Relaxed structures: NiSi

In NiSi, one Si atom in 16 was replaced by Ga, Ge or Sb. All runs used one cell of 32 atoms, in which the atoms and the lattice relaxed.

Ga substituting for Si in NiSi (Pnma), 1 in 16, relaxed in PBEsol:
32
Lattice="-5.1207 0 -5.5322 5.1134 0 -5.5254 5.117 -6.7118 0.0034" pbc="T T T"
Ni -0.055 -0.857 -10.013
Ni 2.514 -4.195 -9.342
Si 6.017 -5.878 -8.776
Si 0.918 -2.524 -8.762
Si 4.191 -4.195 -7.812
Si -0.92 -0.853 -7.822
Ni 2.611 -5.876 -7.254
Ni 2.611 -2.514 -7.254
Ni 7.682 -5.916 -7.248
Ni 5.15 -5.885 -6.57
Ni 5.15 -2.505 -6.57
Ni 0.084 -2.448 -6.527
Si 1.619 -4.195 -6.023
Si 6.763 -4.195 -6.038
Si -3.467 -0.842 -5.984
Si 1.65 -0.836 -5.98
Si 8.594 -5.882 -5.061
Si -1.64 -2.507 -5.068
Si 3.477 -5.855 -5.041
Si 3.477 -2.534 -5.041
Ni -0.064 -4.195 -4.501
Ni 5.099 -4.195 -4.529
Ni -0.051 -0.821 -4.485
Ni 2.46 -4.195 -3.837
Ni -2.607 -0.838 -3.799
Ni 2.51 -0.84 -3.796
Si 0.903 -2.512 -3.25
Si 6.039 -5.866 -3.23
Si -0.917 -0.825 -2.294
Ga 4.186 -4.195 -2.241
Ni 2.568 -2.474 -1.723
Ni 5.205 -5.942 -0.995

Ge substituting for Si in NiSi (Pnma), 1 in 16, relaxed in PBEsol:
32
Lattice="-5.1091 0 -5.5222 5.1062 0 -5.5195 5.1077 -6.7412 0.0014" pbc="T T T"
Ni -0.052 -0.854 -10.005
Ni 2.508 -4.213 -9.318
Si 6.01 -5.903 -8.765
Si 0.931 -2.52 -8.771
Si 4.192 -4.213 -7.8
Si -0.914 -0.844 -7.802
Ni 2.603 -5.898 -7.248
Ni 7.682 -5.93 -7.237
Ni 2.603 -2.528 -7.248
Ni 5.15 -5.9 -6.557
Ni 5.15 -2.527 -6.557
Ni 0.066 -2.49 -6.532
Si 1.633 -4.213 -6.007
Si 6.748 -4.213 -6.01
Si -3.466 -0.839 -5.99
Si 1.642 -0.846 -5.988
Si 3.468 -5.891 -5.044
Si 8.576 -5.906 -5.035
Si -1.64 -2.52 -5.038
Si 3.468 -2.536 -5.044
Ni -0.055 -4.213 -4.489
Ni 5.076 -4.213 -4.51
Ni -0.051 -0.832 -4.484
Ni 2.475 -4.213 -3.821
Ni 2.509 -0.852 -3.792
Ni -2.599 -0.833 -3.793
Si 6.04 -5.906 -3.248
Si 0.904 -2.524 -3.245
Ge 4.181 -4.213 -2.258
Si -0.912 -0.842 -2.281
Ni 2.576 -2.496 -1.717
Ni 5.175 -5.936 -1.009

Sb substituting for Si in NiSi (Pnma), 1 in 16, relaxed in PBEsol:
32
Lattice="-5.1497 0 -5.5578 5.1419 0 -5.5505 5.1458 -6.7845 0.0036" pbc="T T T"
Ni -0.061 -0.876 -10.056
Ni 2.539 -4.24 -9.388
Si 0.994 -2.505 -8.857
Si 6.03 -5.949 -8.819
Si -0.924 -0.842 -7.851
Si 4.213 -4.24 -7.849
Ni 7.688 -6.019 -7.256
Ni 2.621 -5.939 -7.294
Ni 2.621 -2.541 -7.294
Ni 5.177 -5.93 -6.602
Ni 5.177 -2.55 -6.602
Ni 0.088 -2.441 -6.536
Si 1.637 -4.24 -6.059
Si 6.791 -4.24 -6.049
Si 1.658 -0.857 -5.99
Si -3.488 -0.839 -5.993
Si 3.49 -5.921 -5.097
Si 3.49 -2.56 -5.097
Si 8.645 -5.967 -5.043
Si -1.647 -2.514 -5.05
Ni 5.14 -4.24 -4.557
Ni -0.064 -4.24 -4.514
Ni -0.057 -0.821 -4.502
Ni 2.431 -4.24 -3.904
Ni 2.537 -0.888 -3.81
Ni -2.609 -0.808 -3.813
Si 6.144 -5.975 -3.299
Si 0.888 -2.532 -3.268
Si -0.92 -0.855 -2.297
Sb 4.197 -4.24 -2.248
Ni 2.546 -2.462 -1.705
Ni 5.238 -6.039 -0.978
